Tetragonal Ba5Bi2O2 from first principles

The starting structure is a calculated one from the Alexandria database (agm005566127).

Method
r2SCAN: meta-GGA DFT (VASP), gave the structure
HSE06: hybrid DFT (VASP), at the r2SCAN geometry
PBEsol: plane-wave DFT (VASP), relaxed for itself
SevenNet-0: machine-learned potential, relaxed for itself

Computing times, on virtual CPUs of a shared Intel Xeon server
Method | k-points | One run
r2SCAN (VASP) | 6×6×3 | not given
r2SCAN (GPAW) | 6×6×3 | 13 min on 8 CPUs
PBEsol (VASP) | 6×6×3 | not given
SCAN (VASP) | 6×6×3 | not given
MS-B86bl (VASP) | 6×6×3 | not given
HSE06 (VASP) | 6×6×4 | not given
TPSSh (VASP) | 3×3×2 | not given
SevenNet-0 | n/a | under 1 s on 1 CPU
One run is the wall time to compute the 9-atom cell from scratch, at fixed geometry with those k-points, plus any analysis of its bands, orbitals and charges, which differs between methods. HSE06 (VASP) takes its exact exchange from every second k-point along each axis. Semilocal runs correct the energies, forces and stresses of TPSSh (VASP) for a coarse k-mesh, and a single run's time leaves them out.

Spin-orbit coupling is left out of the properties listed below, though the crystal holds Bi.

Structure
data_Ba5Bi2O2
_symmetry_space_group_name_H-M 'P4/mmm'
_symmetry_Int_Tables_number 123
_cell_length_a 5.391
_cell_length_b 5.391
_cell_length_c 10.662
_cell_angle_alpha 90
_cell_angle_beta 90
_cell_angle_gamma 90
loop_
_atom_site_label
_atom_site_fract_x
_atom_site_fract_y
_atom_site_fract_z
O1 0 0 0.2405
Ba1 0 0 0
Ba2 0 0.5 0.2801
Bi1 0.5 0.5 0
Bi2 0.5 0.5 0.5

Properties
Property | Method and value
Band gap (eV) | r2SCAN gives 0.53, HSE06 gives 0.77, PBEsol gives 0.11
Formation energy (eV/atom) | r2SCAN gives −1.923, PBEsol gives −1.734, SevenNet-0 gives −1.687
Volume per atom (Å³) | r2SCAN gives 34.43, PBEsol gives 33.09, SevenNet-0 gives 36.00
Bulk modulus (GPa) | PBEsol gives 40
Harmonic-mean electron mass (m_e) | r2SCAN gives 0.217
Harmonic-mean hole mass (m_e) | r2SCAN gives 0.21
Shear modulus (GPa) | PBEsol gives 16

In r2SCAN the gap is direct; the valence edge is mainly Bi p; the conduction edge is mainly Ba d.

Stability
At 0 K, SevenNet-0 finds almost no stiffness against one strain.